Relaxed structures: TiMoN2

The amount of Sb in TiMoN2 was varied, by putting it in place of one Mo atom in cells of 36 and 16 atoms. In each cell the atoms and the lattice relaxed.

Sb substituting for Mo in TiMoN2 (P-6m2), 11.1% Sb, relaxed in PBEsol (Quantum ESPRESSO):
{"group": "R3m", "cell": {"a": 8.582, "c": 16.594}, "sites": [["Mo", "3a", 0, 0, 0.2225], ["Mo", "3a", 0, 0, 0.5553], ["Mo", "18c", 0.0005, 0.3374, 0.8889], ["N", "9b", 0.2151, 0.4302, 0.4681], ["N", "9b", 0.2154, 0.4309, 0.6429], ["N", "9b", 0.2207, 0.1103, 0.1409], ["N", "9b", 0.2208, 0.1104, 0.6371], ["N", "9b", 0.2208, 0.1104, 0.3042], ["N", "9b", 0.221, 0.1105, 0.4737], ["Sb", "3a", 0, 0, 0.8889], ["Ti", "3a", 0, 0, 0.0567], ["Ti", "3a", 0, 0, 0.3884], ["Ti", "3a", 0, 0, 0.7215], ["Ti", "18c", 0.0005, 0.3344, 0.0555]]}

Sb substituting for Mo in TiMoN2 (P-6m2), 25% Sb, relaxed in PBEsol (Quantum ESPRESSO):
{"group": "P-6m2", "cell": {"a": 5.784, "c": 5.544}, "sites": [["Mo", "3j", 0.3326, 0.1663, 0], ["N", "2g", 0, 0, 0.2405], ["N", "6n", 0.5095, 0.019, 0.2624], ["Sb", "1c", "1/3", "2/3", 0], ["Ti", "1d", "1/3", "2/3", 0.5], ["Ti", "3k", 0.3338, 0.1669, 0.5]]}
